Relaxed structures: Ga5InAs6

One point defect at a time was put into Ga5InAs6: In-on-Ga antisite (site 3 of 5); Li interstitial. The perfect cell has 36 atoms. Its lattice was held, and the atoms relaxed.

A neutral In-on-Ga antisite (site 3 of 5) in Ga5InAs6 (P3m1), 36-atom cell, relaxed in r2SCAN (VASP):
{"group": "P31m", "cell": {"a": 7.03, "c": 19.922}, "sites": [["As", "1a", 0, 0, 0.1322], ["As", "1a", 0, 0, 0.6303], ["As", "2b", "1/3", "2/3", 0.133], ["As", "2b", "1/3", "2/3", 0.6235], ["As", "3c", 0, 0.3311, 0.2951], ["As", "3c", 0, 0.3348, 0.7882], ["As", "3c", 0, 0.6496, 0.4573], ["As", "3c", 0, "2/3", 0.9497], ["Ga", "2b", "1/3", "2/3", 0.4999], ["Ga", "3c", 0, 0.3322, 0.1723], ["Ga", "3c", 0, 0.3359, 0.6654], ["Ga", "3c", 0, 0.6633, 0.3347], ["Ga", "3c", 0, 0.6673, 0.8277], ["In", "1a", 0, 0, 0.0008], ["In", "1a", 0, 0, 0.4999], ["In", "2b", "1/3", "2/3", 0.0012]]}

A neutral In-on-Ga antisite (site 3 of 5) in Ga5InAs6 (P3m1), 36-atom cell, relaxed in PBEsol (GPAW):
{"group": "P31m", "cell": {"a": 7.049, "c": 19.97}, "sites": [["As", "1a", 0, 0, 0.1317], ["As", "1a", 0, 0, 0.6298], ["As", "2b", "1/3", "2/3", 0.1323], ["As", "2b", "1/3", "2/3", 0.6237], ["As", "3c", 0, 0.3314, 0.2949], ["As", "3c", 0, 0.3346, 0.7884], ["As", "3c", 0, 0.6515, 0.4574], ["As", "3c", 0, 0.6668, 0.9504], ["Ga", "2b", "1/3", "2/3", 0.5], ["Ga", "3c", 0, 0.3325, 0.1719], ["Ga", "3c", 0, 0.3358, 0.6653], ["Ga", "3c", 0, 0.6639, 0.3346], ["Ga", "3c", 0, 0.6672, 0.8279], ["In", "1a", 0, 0, 0.0011], ["In", "1a", 0, 0, 0.5], ["In", "2b", "1/3", "2/3", 0.0013]]}

A neutral Li interstitial in Ga5InAs6 (P3m1), 36-atom cell, relaxed in r2SCAN (VASP):
{"group": "P31m", "cell": {"a": 7.03, "c": 19.922}, "sites": [["As", "1a", 0, 0, 0.4611], ["As", "1a", 0, 0, 0.9508], ["As", "2b", "1/3", "2/3", 0.4608], ["As", "2b", "1/3", "2/3", 0.9455], ["As", "3c", 0, 0.334, 0.6229], ["As", "3c", 0, 0.3378, 0.1338], ["As", "3c", 0, 0.6667, 0.2987], ["As", "3c", 0, 0.6677, 0.7856], ["Ga", "1a", 0, 0, 0.3384], ["Ga", "1a", 0, 0, 0.825], ["Ga", "2b", "1/3", "2/3", 0.3382], ["Ga", "2b", "1/3", "2/3", 0.8224], ["Ga", "3c", 0, 0.3336, 0.4997], ["Ga", "3c", 0, 0.6678, 0.6619], ["Ga", "3c", 0, 0.6687, 0.1769], ["In", "3c", 0, 0.3432, 0.9992], ["Li", "1a", 0, 0, 0.0838]]}

A neutral Li interstitial in Ga5InAs6 (P3m1), 36-atom cell, relaxed in PBEsol (GPAW):
{"group": "P31m", "cell": {"a": 7.049, "c": 19.97}, "sites": [["As", "1a", 0, 0, 0.4611], ["As", "1a", 0, 0, 0.9509], ["As", "2b", "1/3", "2/3", 0.4608], ["As", "2b", "1/3", "2/3", 0.9467], ["As", "3c", 0, 0.334, 0.6231], ["As", "3c", 0, 0.3388, 0.1329], ["As", "3c", 0, 0.6669, 0.2984], ["As", "3c", 0, 0.6675, 0.7861], ["Ga", "1a", 0, 0, 0.3382], ["Ga", "1a", 0, 0, 0.8252], ["Ga", "2b", "1/3", "2/3", 0.3379], ["Ga", "2b", "1/3", "2/3", 0.8232], ["Ga", "3c", 0, 0.3337, 0.4997], ["Ga", "3c", 0, 0.6677, 0.6622], ["Ga", "3c", 0, 0.6703, 0.1762], ["In", "3c", 0, 0.3422, 0.9993], ["Li", "1a", 0, 0, 0.0829]]}
